Relaxed structures: MgZn5S4Se2

In MgZn5S4Se2, every Mg atom was replaced by Be, Ca or Cd. Each began in the structure of MgZn5S4Se2, and the atoms and the lattice relaxed within its symmetry.

MgZn5S4Se2 (P3m1), relaxed in LDA (CP2K):
{"group": "P3m1", "cell": {"a": 3.842, "c": 19.017}, "sites": [["Mg", "1a", 0, 0, 0.3364], ["S", "1a", 0, 0, 0.4655], ["S", "1a", 0, 0, 0.7982], ["S", "1b", "1/3", "2/3", 0.1162], ["S", "1c", "2/3", "1/3", 0.9569], ["Se", "1b", "1/3", "2/3", 0.6311], ["Se", "1c", "2/3", "1/3", 0.2803], ["Zn", "1a", 0, 0, 0.6776], ["Zn", "1b", "1/3", "2/3", 0.5038], ["Zn", "1b", "1/3", "2/3", 0.9949], ["Zn", "1c", "2/3", "1/3", 0.1533], ["Zn", "1c", "2/3", "1/3", 0.8358]]}

BeZn5S4Se2 (P3m1), relaxed in PBEsol (our DFT code):
{"group": "P3m1", "cell": {"a": 3.792, "c": 18.628}, "sites": [["Be", "1a", 0, 0, 0.3361], ["S", "1a", 0, 0, 0.4478], ["S", "1a", 0, 0, 0.7943], ["S", "1b", "1/3", "2/3", 0.1266], ["S", "1c", "2/3", "1/3", 0.9602], ["Se", "1b", "1/3", "2/3", 0.6198], ["Se", "1c", "2/3", "1/3", 0.2992], ["Zn", "1a", 0, 0, 0.6707], ["Zn", "1b", "1/3", "2/3", 0.002], ["Zn", "1b", "1/3", "2/3", 0.4892], ["Zn", "1c", "2/3", "1/3", 0.1683], ["Zn", "1c", "2/3", "1/3", 0.8358]]}

CaZn5S4Se2 (P3m1), unstable to distortion according to a learned potential, relaxed in PBEsol (our DFT code):
{"group": "P3m1", "cell": {"a": 3.894, "c": 19.793}, "sites": [["Ca", "1a", 0, 0, 0.3392], ["S", "1a", 0, 0, 0.4776], ["S", "1a", 0, 0, 0.7998], ["S", "1b", "1/3", "2/3", 0.1076], ["S", "1c", "2/3", "1/3", 0.9534], ["Se", "1b", "1/3", "2/3", 0.6387], ["Se", "1c", "2/3", "1/3", 0.2658], ["Zn", "1a", 0, 0, 0.683], ["Zn", "1b", "1/3", "2/3", 0.5156], ["Zn", "1b", "1/3", "2/3", 0.9901], ["Zn", "1c", "2/3", "1/3", 0.1432], ["Zn", "1c", "2/3", "1/3", 0.836]]}

CdZn5S4Se2 (P3m1), relaxed in r2SCAN (our DFT code):
{"group": "P3m1", "cell": {"a": 3.912, "c": 19.453}, "sites": [["Cd", "1a", 0, 0, 0.3395], ["S", "1a", 0, 0, 0.4692], ["S", "1a", 0, 0, 0.798], ["S", "1b", "1/3", "2/3", 0.1136], ["S", "1c", "2/3", "1/3", 0.9555], ["Se", "1b", "1/3", "2/3", 0.6331], ["Se", "1c", "2/3", "1/3", 0.2762], ["Zn", "1a", 0, 0, 0.6785], ["Zn", "1b", "1/3", "2/3", 0.5069], ["Zn", "1b", "1/3", "2/3", 0.9934], ["Zn", "1c", "2/3", "1/3", 0.1507], ["Zn", "1c", "2/3", "1/3", 0.8355]]}

CdZn5S4Se2 (P3m1), relaxed in PBEsol (our DFT code):
{"group": "P3m1", "cell": {"a": 3.886, "c": 19.325}, "sites": [["Cd", "1a", 0, 0, 0.3398], ["S", "1a", 0, 0, 0.469], ["S", "1a", 0, 0, 0.7982], ["S", "1b", "1/3", "2/3", 0.1138], ["S", "1c", "2/3", "1/3", 0.9556], ["Se", "1b", "1/3", "2/3", 0.6328], ["Se", "1c", "2/3", "1/3", 0.2763], ["Zn", "1a", 0, 0, 0.6786], ["Zn", "1b", "1/3", "2/3", 0.5064], ["Zn", "1b", "1/3", "2/3", 0.9934], ["Zn", "1c", "2/3", "1/3", 0.1507], ["Zn", "1c", "2/3", "1/3", 0.8355]]}

CdZn5S4Se2 (P3m1), relaxed in LDA (CP2K):
{"group": "P3m1", "cell": {"a": 3.852, "c": 19.18}, "sites": [["Cd", "1a", 0, 0, 0.3397], ["S", "1a", 0, 0, 0.4696], ["S", "1a", 0, 0, 0.7984], ["S", "1b", "1/3", "2/3", 0.1135], ["S", "1c", "2/3", "1/3", 0.9555], ["Se", "1b", "1/3", "2/3", 0.6331], ["Se", "1c", "2/3", "1/3", 0.2758], ["Zn", "1a", 0, 0, 0.6789], ["Zn", "1b", "1/3", "2/3", 0.5068], ["Zn", "1b", "1/3", "2/3", 0.9931], ["Zn", "1c", "2/3", "1/3", 0.1503], ["Zn", "1c", "2/3", "1/3", 0.8355]]}

CdZn5S4Se2 (P3m1), held on the lattice of MgZn5S4Se2, relaxed in r2SCAN (our DFT code):
{"group": "P3m1", "cell": {"a": 3.898, "c": 19.245}, "sites": [["Cd", "1a", 0, 0, 0.3396], ["S", "1a", 0, 0, 0.4696], ["S", "1a", 0, 0, 0.7984], ["S", "1b", "1/3", "2/3", 0.1138], ["S", "1c", "2/3", "1/3", 0.9557], ["Se", "1b", "1/3", "2/3", 0.6332], ["Se", "1c", "2/3", "1/3", 0.2761], ["Zn", "1a", 0, 0, 0.6784], ["Zn", "1b", "1/3", "2/3", 0.5067], ["Zn", "1b", "1/3", "2/3", 0.993], ["Zn", "1c", "2/3", "1/3", 0.1503], ["Zn", "1c", "2/3", "1/3", 0.8352]]}

CdZn5S4Se2 (P3m1), held on the lattice of MgZn5S4Se2, relaxed in PBEsol (our DFT code):
{"group": "P3m1", "cell": {"a": 3.873, "c": 19.167}, "sites": [["Cd", "1a", 0, 0, 0.3398], ["S", "1a", 0, 0, 0.4693], ["S", "1a", 0, 0, 0.7984], ["S", "1b", "1/3", "2/3", 0.1139], ["S", "1c", "2/3", "1/3", 0.9558], ["Se", "1b", "1/3", "2/3", 0.6329], ["Se", "1c", "2/3", "1/3", 0.2763], ["Zn", "1a", 0, 0, 0.6785], ["Zn", "1b", "1/3", "2/3", 0.5063], ["Zn", "1b", "1/3", "2/3", 0.9931], ["Zn", "1c", "2/3", "1/3", 0.1504], ["Zn", "1c", "2/3", "1/3", 0.8353]]}
